Relaxed structures: CaBiF6

The Ca and Bi atoms of CaBiF6 were arranged in different patterns on the sites that they share. All patterns used one cell of 24 atoms with 6 of these sites, and the atoms and the lattice relaxed.

CaBiF6 (R-3), relaxed in PBEsol (GPAW):
{"group": "R-3", "cell": {"a": 5.923, "c": 15.202}, "sites": [["Bi", "3b", 0, 0, 0.5], ["Ca", "3a", 0, 0, 0], ["F", "18f", 0.0091, 0.5913, 0.2478]]}
